Relaxed structures from a DFT study of Fe on C's site in C (Fd-3m)

They can include metastable forms and reference structures, such as a clean host or a free molecule. Learned potentials proposed many of the starting structures, and made any amorphous part.

A periodic cell (C127Fe), relaxed in DD-RSH-CAM:
128
Lattice="7.1195 -7.1195 0 7.1195 0 7.1195 0 -7.1195 7.1195" pbc="T T T"
C 4.879 -3.988 1.332
C 3.13 -2.239 1.334
C 6.566 -5.674 1.444
C 1.439 -0.548 1.437
C 7.576 -8.479 2.249
C 5.759 -6.666 2.25
C 3.998 -4.893 2.226
C 2.225 -3.119 2.226
C 6.678 -7.564 3.12
C 4.879 -5.786 3.13
C 8.455 -5.786 3.119
C 3.114 -4.005 3.113
C 6.675 -3.988 3.13
C 1.332 -2.24 3.129
C 4.896 -2.223 3.113
C 3.13 -0.443 3.128
C 7.567 -10.234 4.004
C 5.784 -8.454 4.005
C 9.344 -8.456 4.008
C 4.003 -6.672 4.004
C 7.564 -6.674 4.007
C 2.225 -4.892 3.999
C 5.781 -4.893 4.009
C 4.003 -3.114 4.004
C 6.676 -9.343 4.894
C 4.896 -7.564 4.894
C 8.455 -7.564 4.896
C 3.13 -5.785 4.879
C 6.675 -5.784 4.896
C 10.235 -5.785 4.894
C 1.333 -3.989 4.879
C 4.896 -4.005 4.895
C 8.455 -4.005 4.894
C 3.115 -2.224 4.894
C 6.675 -2.24 4.878
C 4.879 -0.443 4.877
C 7.576 -11.988 5.758
C 5.784 -10.232 5.784
C 9.344 -10.229 5.782
C 4.005 -8.454 5.784
C 7.563 -8.453 5.784
C 11.118 -8.455 5.782
C 2.247 -6.664 5.761
C 5.784 -6.675 5.785
C 9.342 -6.674 5.784
C 4.008 -4.893 5.782
C 7.564 -4.895 5.784
C 5.781 -3.12 5.782
C 1.439 -5.681 6.57
C 6.566 -0.554 6.564
C 6.677 -11.117 6.674
C 4.896 -9.344 6.674
C 8.455 -9.342 6.673
C 3.121 -7.563 6.675
C 6.675 -7.564 6.674
C 10.232 -7.564 6.673
C 4.897 -5.784 6.673
C 8.455 -5.784 6.674
C 12.009 -5.785 6.675
C 3.13 -3.99 6.674
C 6.675 -4.006 6.673
C 10.235 -4.005 6.674
C 4.879 -2.241 6.675
C 8.455 -2.23 6.675
Fe 7.547 -13.794 7.564
C 5.76 -11.989 7.571
C 9.366 -11.991 7.554
C 4.003 -10.233 7.566
C 7.563 -10.231 7.564
C 11.122 -10.234 7.562
C 2.247 -8.476 7.573
C 5.784 -8.453 7.563
C 9.342 -8.453 7.564
C 12.879 -8.479 7.556
C 4.006 -6.674 7.564
C 7.563 -6.674 7.563
C 11.12 -6.674 7.563
C 5.784 -4.895 7.564
C 9.342 -4.894 7.563
C 7.563 -3.117 7.563
C 8.455 -11.118 8.452
C 6.675 -9.342 8.453
C 10.234 -9.343 8.453
C 4.897 -7.564 8.454
C 8.455 -7.564 8.453
C 12.009 -7.563 8.452
C 3.121 -5.785 8.453
C 6.676 -5.784 8.453
C 10.233 -5.784 8.454
C 4.896 -4.005 8.453
C 8.455 -4.006 8.454
C 6.677 -2.231 8.454
C 11.125 -12.014 9.343
C 5.781 -10.228 9.344
C 9.343 -10.232 9.343
C 12.903 -10.235 9.343
C 4.008 -8.455 9.345
C 7.563 -8.453 9.342
C 11.122 -8.453 9.343
C 5.784 -6.674 9.343
C 9.343 -6.674 9.343
C 7.563 -4.895 9.343
C 9.367 -13.804 9.366
C 7.558 -11.991 9.366
C 10.234 -11.124 10.233
C 8.455 -9.343 10.233
C 12.015 -9.343 10.233
C 6.675 -7.564 10.231
C 10.234 -7.564 10.233
C 4.896 -5.784 10.233
C 8.455 -5.784 10.231
C 6.676 -4.004 10.233
C 11.122 -13.796 11.123
C 9.343 -12.014 11.125
C 12.903 -12.014 11.122
C 7.563 -10.234 11.123
C 11.123 -10.234 11.123
C 5.781 -8.455 11.118
C 9.343 -8.454 11.122
C 7.563 -6.674 11.12
C 12.015 -11.124 12.014
C 10.235 -9.343 12.014
C 8.455 -7.562 12.008
C 6.677 -5.784 12.007
C 12.878 -13.802 12.878
C 11.121 -12.014 12.903
C 9.343 -10.235 12.904
C 7.558 -8.476 12.881

A periodic cell (C127Fe, charge -1, net moment 1 μB), relaxed in DD-RSH-CAM:
128
Lattice="7.1195 -7.1195 0 7.1195 0 7.1195 0 -7.1195 7.1195" pbc="T T T"
C 4.887 -3.994 1.327
C 3.132 -2.246 1.333
C 6.585 -5.698 1.422
C 1.436 -0.61 1.502
C 5.77 -6.664 2.242
C 4.004 -4.894 2.224
C 2.224 -3.123 2.23
C 7.58 -8.501 2.272
C 6.676 -7.57 3.123
C 4.887 -5.792 3.125
C 8.452 -5.789 3.121
C 3.117 -4.007 3.11
C 6.679 -3.992 3.127
C 1.324 -2.253 3.142
C 4.897 -2.224 3.113
C 3.133 -0.443 3.136
C 7.569 -10.234 4.004
C 5.78 -8.453 4.009
C 9.343 -8.46 4.013
C 4.006 -6.668 3.999
C 7.56 -6.677 4.008
C 2.224 -4.888 3.995
C 5.782 -4.894 4.007
C 4.004 -3.114 4.004
C 6.674 -9.344 4.894
C 4.889 -7.564 4.896
C 8.455 -7.565 4.898
C 3.133 -5.786 4.871
C 6.673 -5.785 4.896
C 10.235 -5.785 4.896
C 1.324 -3.976 4.865
C 4.897 -4.005 4.894
C 8.454 -4.005 4.895
C 3.117 -2.221 4.897
C 6.679 -2.237 4.881
C 4.887 -0.437 4.883
C 7.58 -11.967 5.736
C 2.238 -6.645 5.748
C 5.78 -10.229 5.785
C 9.343 -10.225 5.778
C 7.561 -8.453 5.785
C 11.124 -8.454 5.784
C 3.993 -8.449 5.788
C 5.78 -6.674 5.785
C 9.343 -6.675 5.786
C 4.007 -4.891 5.78
C 7.561 -4.895 5.785
C 5.782 -3.117 5.783
C 1.436 -5.619 6.505
C 6.585 -0.531 6.586
C 6.676 -11.116 6.667
C 4.889 -9.341 6.674
C 8.454 -9.34 6.673
C 3.102 -7.556 6.681
C 6.672 -7.563 6.674
C 10.236 -7.564 6.674
C 4.892 -5.784 6.673
C 8.454 -5.784 6.674
C 12.017 -5.786 6.675
C 3.132 -3.982 6.675
C 6.673 -4.006 6.674
C 10.235 -4.006 6.675
C 4.887 -2.235 6.681
C 8.451 -2.231 6.679
C 9.357 -11.98 7.535
Fe 7.661 -13.793 7.563
C 5.77 -11.996 7.573
C 4.005 -10.238 7.569
C 7.56 -10.23 7.561
C 11.125 -10.23 7.558
C 2.237 -8.487 7.592
C 5.78 -8.453 7.563
C 9.343 -8.452 7.563
C 12.89 -8.471 7.554
C 3.996 -6.674 7.564
C 7.561 -6.674 7.564
C 11.124 -6.674 7.564
C 5.779 -4.895 7.564
C 9.343 -4.896 7.564
C 7.56 -3.118 7.567
C 8.451 -11.118 8.448
C 3.102 -5.792 8.446
C 6.673 -9.341 8.453
C 10.235 -9.342 8.452
C 4.892 -7.564 8.454
C 8.454 -7.564 8.453
C 12.017 -7.562 8.452
C 6.672 -5.785 8.453
C 10.236 -5.784 8.453
C 4.889 -4.007 8.453
C 8.455 -4.008 8.454
C 6.676 -2.232 8.46
C 11.112 -12.018 9.339
C 5.782 -10.231 9.344
C 9.34 -10.232 9.34
C 12.899 -10.239 9.343
C 4.007 -8.458 9.347
C 7.561 -8.453 9.342
C 11.123 -8.452 9.341
C 5.78 -6.674 9.342
C 9.342 -6.674 9.341
C 7.561 -4.895 9.342
C 9.357 -13.823 9.379
C 7.552 -11.997 9.361
C 10.23 -11.125 10.232
C 8.454 -9.343 10.232
C 12.013 -9.344 10.233
C 6.673 -7.563 10.231
C 10.235 -7.563 10.231
C 4.889 -5.785 10.231
C 8.455 -5.783 10.229
C 6.674 -4.004 10.233
C 11.125 -13.799 11.128
C 9.34 -12.017 11.126
C 12.899 -12.014 11.118
C 7.56 -10.234 11.123
C 11.119 -10.234 11.123
C 5.782 -8.455 11.12
C 9.34 -8.451 11.121
C 7.56 -6.671 11.118
C 12.013 -11.124 12.013
C 10.23 -9.343 12.014
C 8.452 -7.559 12.006
C 6.676 -5.778 12.004
C 12.889 -13.804 12.885
C 11.123 -12.016 12.905
C 9.34 -10.236 12.906
C 7.552 -8.471 12.886

A periodic cell (C127Fe, charge -2, net moment 2 μB), relaxed in DD-RSH-CAM:
128
Lattice="7.1195 -7.1195 0 7.1195 0 7.1195 0 -7.1195 7.1195" pbc="T T T"
C 4.877 -3.989 1.324
C 3.138 -2.246 1.327
C 6.537 -5.695 1.427
C 1.488 -0.598 1.492
C 7.591 -8.478 2.249
C 5.753 -6.657 2.243
C 3.998 -4.893 2.226
C 2.225 -3.119 2.227
C 6.677 -7.564 3.11
C 4.877 -5.795 3.129
C 8.452 -5.792 3.109
C 3.113 -4.007 3.112
C 6.679 -3.994 3.124
C 1.324 -2.244 3.135
C 4.898 -2.224 3.113
C 3.138 -0.437 3.136
C 7.573 -10.233 4.003
C 5.786 -8.452 4.003
C 9.345 -8.457 4.009
C 4.005 -6.669 3.999
C 7.561 -6.675 4
C 2.225 -4.892 3.999
C 5.779 -4.895 4.005
C 4.003 -3.114 4.004
C 6.676 -9.345 4.892
C 4.895 -7.564 4.892
C 8.453 -7.564 4.893
C 3.139 -5.793 4.87
C 6.674 -5.784 4.893
C 10.232 -5.784 4.891
C 1.325 -3.983 4.872
C 4.898 -4.005 4.895
C 8.453 -4.003 4.893
C 3.113 -2.223 4.897
C 6.679 -2.234 4.883
C 4.877 -0.434 4.878
C 7.592 -11.989 5.758
C 5.787 -10.236 5.785
C 9.344 -10.23 5.782
C 4.004 -8.451 5.787
C 7.562 -8.454 5.784
C 11.118 -8.455 5.782
C 5.784 -6.674 5.784
C 9.34 -6.675 5.782
C 2.253 -6.645 5.756
C 4.009 -4.892 5.78
C 7.561 -4.893 5.783
C 5.78 -3.115 5.784
C 1.488 -5.631 6.516
C 6.537 -0.534 6.58
C 6.677 -11.13 6.674
C 4.895 -9.347 6.673
C 8.453 -9.344 6.674
C 3.117 -7.561 6.676
C 6.674 -7.565 6.674
C 10.231 -7.564 6.674
C 4.897 -5.784 6.674
C 8.454 -5.783 6.672
C 12.006 -5.784 6.673
C 3.139 -3.982 6.682
C 6.674 -4.002 6.674
C 10.232 -4.002 6.674
C 4.877 -2.239 6.684
C 8.451 -2.217 6.682
C 9.372 -11.988 7.534
C 12.873 -8.47 7.546
Fe 7.618 -13.794 7.563
C 5.753 -11.997 7.581
C 4.005 -10.237 7.57
C 7.561 -10.239 7.562
C 11.124 -10.229 7.558
C 2.253 -8.479 7.593
C 5.783 -8.456 7.563
C 9.34 -8.454 7.563
C 4.004 -6.674 7.563
C 7.563 -6.673 7.563
C 11.119 -6.674 7.564
C 5.784 -4.894 7.564
C 9.34 -4.893 7.564
C 7.561 -3.11 7.564
C 8.452 -11.13 8.446
C 6.675 -9.345 8.452
C 10.231 -9.346 8.454
C 4.898 -7.564 8.453
C 8.453 -7.565 8.454
C 12.006 -7.564 8.454
C 3.117 -5.787 8.45
C 6.674 -5.785 8.454
C 10.231 -5.784 8.453
C 4.895 -4.002 8.454
C 8.453 -4.003 8.454
C 6.678 -2.219 8.453
C 11.123 -12.017 9.34
C 5.78 -10.233 9.343
C 9.337 -10.238 9.34
C 12.906 -10.232 9.341
C 4.011 -8.456 9.347
C 7.561 -8.456 9.344
C 11.117 -8.453 9.342
C 5.782 -6.674 9.345
C 9.34 -6.673 9.343
C 7.562 -4.894 9.343
C 9.373 -13.822 9.371
C 7.541 -12.007 9.352
C 10.233 -11.126 10.232
C 8.454 -9.345 10.234
C 12.015 -9.342 10.232
C 6.675 -7.563 10.234
C 10.231 -7.564 10.235
C 4.894 -5.783 10.236
C 8.453 -5.784 10.233
C 6.676 -4.002 10.234
C 11.124 -13.8 11.127
C 9.337 -12.017 11.12
C 12.906 -12.015 11.124
C 7.556 -10.234 11.123
C 11.121 -10.233 11.123
C 5.78 -8.453 11.121
C 9.338 -8.451 11.127
C 7.561 -6.672 11.128
C 12.014 -11.125 12.015
C 10.232 -9.343 12.016
C 8.453 -7.556 12.018
C 6.677 -5.784 12.018
C 12.872 -13.81 12.884
C 11.117 -12.015 12.905
C 9.336 -10.23 12.907
C 7.541 -8.461 12.894

A periodic cell (C127Fe, charge -3, net moment 3 μB), relaxed in DD-RSH-CAM:
128
Lattice="7.1195 -7.1195 0 7.1195 0 7.1195 0 -7.1195 7.1195" pbc="T T T"
C 4.876 -3.985 1.323
C 3.133 -2.243 1.322
C 6.532 -5.644 1.475
C 1.479 -0.59 1.481
C 7.592 -8.471 2.242
C 5.765 -6.646 2.241
C 3.999 -4.892 2.227
C 2.224 -3.117 2.226
C 6.679 -7.56 3.107
C 4.876 -5.796 3.133
C 8.452 -5.787 3.109
C 3.111 -4.006 3.112
C 6.687 -3.986 3.132
C 1.323 -2.243 3.133
C 4.897 -2.222 3.111
C 3.133 -0.432 3.132
C 7.574 -10.234 4.003
C 9.344 -8.456 4.007
C 5.788 -8.45 4.003
C 4.003 -6.666 4.002
C 7.562 -6.673 3.999
C 2.224 -4.893 4.001
C 5.78 -4.892 4.007
C 4.003 -3.114 4.004
C 6.677 -9.344 4.893
C 4.894 -7.563 4.893
C 8.454 -7.563 4.893
C 3.134 -5.797 4.875
C 6.675 -5.784 4.893
C 10.236 -5.785 4.893
C 1.323 -3.985 4.874
C 4.896 -4.007 4.897
C 8.456 -4.003 4.892
C 3.111 -2.222 4.897
C 6.687 -2.243 4.875
C 4.876 -0.433 4.874
C 7.593 -11.996 5.766
C 5.789 -10.236 5.788
C 9.343 -10.231 5.782
C 7.564 -8.453 5.785
C 11.119 -8.456 5.781
C 4.002 -8.449 5.788
C 5.783 -6.673 5.783
C 9.343 -6.675 5.784
C 2.241 -6.644 5.764
C 4.005 -4.893 5.782
C 7.562 -4.893 5.783
C 5.78 -3.117 5.781
C 1.479 -5.638 6.527
C 6.532 -0.584 6.533
C 6.679 -11.131 6.678
C 4.894 -9.346 6.673
C 8.454 -9.344 6.675
C 3.109 -7.561 6.676
C 6.674 -7.564 6.674
C 10.236 -7.564 6.674
C 4.894 -5.784 6.674
C 8.456 -5.782 6.671
C 12.02 -5.788 6.678
C 3.134 -3.986 6.686
C 6.674 -4.003 6.673
C 10.236 -4.004 6.674
C 4.876 -2.244 6.686
C 8.452 -2.219 6.677
C 9.362 -11.993 7.534
C 12.883 -8.472 7.535
Fe 7.574 -13.794 7.564
C 5.763 -11.995 7.592
C 4.003 -10.235 7.572
C 7.563 -10.239 7.564
C 11.122 -10.232 7.556
C 2.243 -8.474 7.593
C 5.782 -8.455 7.564
C 9.342 -8.453 7.563
C 3.998 -6.674 7.563
C 7.564 -6.673 7.563
C 11.127 -6.674 7.564
C 5.783 -4.894 7.563
C 9.343 -4.894 7.564
C 7.563 -3.11 7.563
C 12.02 -7.561 8.45
C 3.109 -5.787 8.45
C 6.679 -2.217 8.449
C 8.452 -11.128 8.451
C 6.675 -9.345 8.453
C 10.236 -9.344 8.453
C 4.895 -7.563 8.453
C 8.454 -7.565 8.455
C 6.674 -5.785 8.454
C 10.236 -5.784 8.453
C 4.894 -4.003 8.453
C 8.454 -4.004 8.453
C 11.121 -12.018 9.339
C 5.781 -10.231 9.345
C 9.339 -10.236 9.339
C 12.909 -10.233 9.338
C 4.006 -8.455 9.345
C 7.563 -8.456 9.345
C 11.124 -8.449 9.339
C 5.782 -6.675 9.345
C 9.343 -6.673 9.343
C 7.564 -4.895 9.342
C 9.361 -13.823 9.363
C 7.534 -11.993 9.364
C 10.234 -11.125 10.232
C 8.456 -9.345 10.235
C 12.018 -9.342 10.23
C 6.676 -7.564 10.234
C 10.236 -7.562 10.234
C 4.894 -5.784 10.236
C 8.454 -5.785 10.234
C 6.677 -4.004 10.234
C 11.122 -13.802 11.124
C 9.339 -12.018 11.121
C 12.908 -12.018 11.125
C 7.558 -10.234 11.123
C 11.124 -10.233 11.123
C 5.78 -8.456 11.12
C 9.34 -8.45 11.125
C 7.562 -6.675 11.129
C 12.017 -11.126 12.016
C 10.234 -9.343 12.016
C 8.452 -7.562 12.018
C 6.679 -5.788 12.021
C 12.883 -13.822 12.886
C 11.125 -12.019 12.908
C 9.338 -10.232 12.908
C 7.534 -8.474 12.882

A periodic cell (C127Fe, charge -2), relaxed in DD-RSH-CAM:
128
Lattice="7.1195 -7.1195 0 7.1195 0 7.1195 0 -7.1195 7.1195" pbc="T T T"
C 4.888 -3.998 1.327
C 3.127 -2.244 1.331
C 6.602 -5.733 1.412
C 1.399 -0.597 1.491
C 5.773 -6.662 2.239
C 4.004 -4.896 2.224
C 2.221 -3.122 2.229
C 7.575 -8.495 2.267
C 6.671 -7.57 3.12
C 4.887 -5.796 3.123
C 8.448 -5.791 3.12
C 3.115 -4.008 3.109
C 6.68 -3.995 3.127
C 1.32 -2.249 3.139
C 4.896 -2.225 3.114
C 3.128 -0.442 3.135
C 7.568 -10.226 3.996
C 5.78 -8.454 4.01
C 9.34 -8.459 4.012
C 4.008 -6.669 3.995
C 7.558 -6.679 4.007
C 2.222 -4.888 3.992
C 5.781 -4.896 4.006
C 4.002 -3.115 4.004
C 6.672 -9.344 4.895
C 4.889 -7.565 4.896
C 8.452 -7.565 4.898
C 3.138 -5.789 4.866
C 6.672 -5.787 4.896
C 10.234 -5.785 4.898
C 1.319 -3.965 4.854
C 4.897 -4.006 4.895
C 8.452 -4.007 4.896
C 3.115 -2.22 4.898
C 6.68 -2.237 4.885
C 4.888 -0.436 4.887
C 7.581 -11.966 5.734
C 2.244 -6.647 5.74
C 5.781 -10.233 5.788
C 9.341 -10.223 5.777
C 3.991 -8.451 5.789
C 7.56 -8.454 5.786
C 11.124 -8.453 5.785
C 5.778 -6.675 5.786
C 9.342 -6.676 5.787
C 4.006 -4.891 5.781
C 7.559 -4.897 5.787
C 5.78 -3.116 5.785
C 1.493 -5.558 6.441
C 6.603 -0.52 6.621
C 6.676 -11.124 6.67
C 4.889 -9.343 6.675
C 8.452 -9.341 6.674
C 3.096 -7.559 6.68
C 6.67 -7.565 6.675
C 10.237 -7.564 6.677
C 4.889 -5.786 6.675
C 8.453 -5.786 6.675
C 12.022 -5.789 6.678
C 3.136 -3.977 6.679
C 6.672 -4.006 6.676
C 10.234 -4.008 6.676
C 4.887 -2.232 6.685
C 8.449 -2.229 6.68
Fe 7.754 -13.731 7.505
C 9.363 -11.972 7.536
C 5.777 -12.009 7.582
C 4.004 -10.24 7.57
C 7.559 -10.235 7.562
C 11.128 -10.226 7.558
C 2.226 -8.486 7.597
C 5.778 -8.454 7.565
C 9.341 -8.453 7.564
C 12.893 -8.468 7.552
C 3.99 -6.675 7.564
C 7.559 -6.675 7.565
C 11.128 -6.676 7.566
C 5.777 -4.896 7.564
C 9.342 -4.898 7.566
C 7.558 -3.117 7.568
C 3.096 -5.792 8.448
C 8.451 -11.123 8.45
C 6.672 -9.345 8.454
C 10.234 -9.343 8.453
C 4.888 -7.565 8.454
C 8.453 -7.565 8.454
C 12.02 -7.565 8.454
C 6.67 -5.785 8.454
C 10.236 -5.787 8.454
C 4.888 -4.007 8.455
C 8.452 -4.008 8.454
C 6.673 -2.229 8.46
C 11.11 -12.02 9.341
C 5.781 -10.234 9.345
C 9.337 -10.234 9.341
C 12.899 -10.239 9.342
C 4.003 -8.458 9.347
C 7.559 -8.454 9.344
C 11.122 -8.453 9.341
C 5.778 -6.675 9.343
C 9.341 -6.674 9.343
C 7.559 -4.896 9.343
C 9.346 -13.827 9.379
C 7.545 -12.005 9.36
C 10.228 -11.126 10.234
C 8.453 -9.344 10.233
C 12.012 -9.345 10.235
C 6.671 -7.564 10.234
C 10.235 -7.564 10.232
C 4.889 -5.785 10.233
C 8.452 -5.784 10.23
C 6.672 -4.005 10.233
C 11.123 -13.8 11.129
C 9.338 -12.019 11.126
C 12.901 -12.017 11.121
C 7.558 -10.235 11.125
C 11.118 -10.235 11.125
C 5.781 -8.456 11.123
C 9.337 -8.451 11.122
C 7.56 -6.673 11.124
C 12.013 -11.126 12.015
C 10.227 -9.344 12.016
C 8.451 -7.561 12.012
C 6.676 -5.781 12.011
C 12.897 -13.812 12.897
C 11.125 -12.019 12.909
C 9.337 -10.237 12.908
C 7.545 -8.469 12.894

A periodic cell (C127Fe, charge -1, atomic moments summing to 0.8 μB), relaxed in r2SCAN:
128
Lattice="7.1195 -7.1195 0 7.1195 0 7.1195 0 -7.1195 7.1195" pbc="T T T"
C 4.879 -3.984 1.332
C 3.125 -2.235 1.329
C 1.425 -0.527 1.424
C 6.57 -5.631 1.498
C 7.58 -8.474 2.246
C 4 -4.893 2.227
C 2.224 -3.118 2.226
C 5.766 -6.654 2.26
C 6.68 -7.562 3.123
C 4.878 -5.788 3.138
C 8.458 -5.781 3.125
C 3.115 -4.006 3.113
C 6.685 -3.979 3.141
C 1.331 -2.237 3.127
C 4.895 -2.223 3.11
C 3.126 -0.439 3.125
C 7.57 -10.235 4.004
C 5.786 -8.454 4.007
C 9.345 -8.457 4.007
C 4.001 -6.67 4.008
C 7.566 -6.672 4.008
C 2.225 -4.893 4
C 5.782 -4.89 4.014
C 4.003 -3.115 4.004
C 6.678 -9.346 4.895
C 4.896 -7.564 4.896
C 8.458 -7.564 4.896
C 3.125 -5.791 4.883
C 6.677 -5.784 4.898
C 10.242 -5.786 4.896
C 1.331 -3.993 4.881
C 4.895 -4.008 4.897
C 8.46 -4.005 4.895
C 6.685 -2.251 4.867
C 3.115 -2.225 4.895
C 4.877 -0.442 4.87
C 7.58 -11.996 5.761
C 5.787 -10.235 5.786
C 9.344 -10.232 5.782
C 4.004 -8.453 5.787
C 7.566 -8.455 5.784
C 11.12 -8.457 5.781
C 2.237 -6.665 5.764
C 5.784 -6.675 5.786
C 9.347 -6.675 5.785
C 4.004 -4.895 5.783
C 7.566 -4.896 5.785
C 5.783 -3.124 5.778
C 6.569 -0.6 6.508
C 1.424 -5.703 6.584
C 6.681 -11.12 6.677
C 4.897 -9.344 6.675
C 8.458 -9.343 6.674
C 3.116 -7.563 6.675
C 6.678 -7.565 6.674
C 10.238 -7.565 6.674
C 4.895 -5.785 6.674
C 8.459 -5.785 6.674
C 12.025 -5.791 6.679
C 3.125 -3.996 6.679
C 6.677 -4.008 6.673
C 10.241 -4.007 6.675
C 4.879 -2.246 6.675
C 8.456 -2.232 6.67
C 12.887 -8.484 7.542
Fe 7.462 -13.795 7.563
C 5.768 -11.985 7.585
C 9.355 -12 7.553
C 4.001 -10.231 7.569
C 7.567 -10.232 7.566
C 11.121 -10.239 7.558
C 2.236 -8.469 7.574
C 5.784 -8.453 7.564
C 9.347 -8.454 7.564
C 4.004 -6.675 7.564
C 7.565 -6.675 7.564
C 11.13 -6.675 7.564
C 5.784 -4.897 7.563
C 9.347 -4.896 7.563
C 7.566 -3.118 7.561
C 12.025 -7.559 8.449
C 6.681 -2.229 8.45
C 8.456 -11.118 8.458
C 6.677 -9.342 8.454
C 10.241 -9.344 8.453
C 4.896 -7.565 8.454
C 8.459 -7.565 8.452
C 3.116 -5.787 8.452
C 6.678 -5.785 8.453
C 10.239 -5.785 8.453
C 4.897 -4.006 8.452
C 8.458 -4.007 8.453
C 11.123 -12.016 9.341
C 5.783 -10.226 9.349
C 9.347 -10.231 9.342
C 12.906 -10.235 9.341
C 4.004 -8.455 9.344
C 7.566 -8.454 9.341
C 11.131 -8.451 9.339
C 5.784 -6.675 9.341
C 9.347 -6.675 9.342
C 7.566 -4.895 9.343
C 9.357 -13.805 9.363
C 7.552 -11.975 9.387
C 10.238 -11.125 10.233
C 8.46 -9.345 10.232
C 12.02 -9.344 10.232
C 6.677 -7.566 10.229
C 10.242 -7.564 10.231
C 4.896 -5.786 10.231
C 8.459 -5.786 10.231
C 6.678 -4.004 10.232
C 11.12 -13.799 11.119
C 9.347 -12.015 11.129
C 12.906 -12.016 11.12
C 7.564 -10.235 11.123
C 11.126 -10.234 11.123
C 5.782 -8.46 11.113
C 9.348 -8.454 11.117
C 7.566 -6.677 11.118
C 12.02 -11.126 12.014
C 10.238 -9.344 12.014
C 8.457 -7.569 12.002
C 6.679 -5.788 12.004
C 12.885 -13.815 12.867
C 11.132 -12.018 12.907
C 9.347 -10.238 12.905
C 7.552 -8.494 12.86
